Relaxed structures: K2HgTe2

Films of K2HgTe2 were cut with (001), (010) or (110) faces. Each has the bulk's composition, and bare surfaces. Indices refer to the conventional cell of the ordered crystal (C2/m). The in-plane lattice was held at the bulk's, and all atoms relaxed.

K2HgTe2 (C2/m), relaxed in PBEsol:
{"group": "C2/m", "cell": {"a": 7.183, "b": 7.034, "c": 8.905, "beta": 109.73}, "sites": [["Hg", "2a", 0, 0, 0], ["K", "4i", 0.2399, 0.5, 0.3055], ["Te", "4i", 0.2463, 0, 0.2924]]}

The (001) surface of K2HgTe2 (C2/m), 8.4 Å film, relaxed in PBEsol:
5
Lattice="5.0268 -0.0002 0 -0.1049 5.0257 0 0 0 18.1221" pbc="T T F"
K 0.303 4.627 6.414
Te 2.868 2.114 6.454
Hg 2.878 2.105 9.061
Te 2.887 2.096 11.668
K 0.321 4.609 11.708

The (001) surface of K2HgTe2 (C2/m), 8.4 Å film, relaxed in r2SCAN:
5
Lattice="5.0905 -0.0055 0 -0.1115 5.0893 0 0 0 18.1221" pbc="T T F"
Te 2.902 2.138 6.442
K 0.301 4.685 6.377
Hg 2.912 2.128 9.061
Te 2.921 2.119 11.68
K 0.32 4.667 11.745

The (010) surface of K2HgTe2 (C2/m), 10.6 Å film, relaxed in PBEsol:
15
Lattice="8.9056 0.0002 0 -2.4253 6.7611 0 0 0 20.0345" pbc="T T F"
Te 5.644 1.777 6.464
Hg -1.213 3.381 6.485
Te 0.836 4.985 6.464
K 2.192 1.571 6.569
K 4.289 5.19 6.569
Hg 0 0 10.017
Te 2.022 1.643 10.017
K 5.57 1.786 10.017
K 0.91 4.976 10.017
Te 4.458 5.118 10.017
K 2.192 1.571 13.466
Hg -1.213 3.381 13.55
K 4.289 5.19 13.466
Te 5.644 1.777 13.571
Te 0.836 4.985 13.571

The (110) surface of K2HgTe2 (C2/m), 14.6 Å film, relaxed in PBEsol:
15
Lattice="8.9056 0.0002 0 -1.2127 4.8784 0 0 0 25.2847" pbc="T T F"
K 5.616 0.304 6.286
Te 2.753 1.458 7.551
Hg -0.458 4.664 7.718
Te 6.324 3.161 8.148
K 3.113 3.968 9.867
K 7.77 1.173 10.65
Te 4.583 1.831 12.3
Hg 2.426 0.387 12.642
Te -0.945 3.822 12.985
K 4.774 4.48 14.634
K 0.525 1.685 15.417
Te 6.22 2.492 17.137
Hg 4.096 0.989 17.567
Te 0.885 4.195 17.734
K 8.14 0.471 18.999
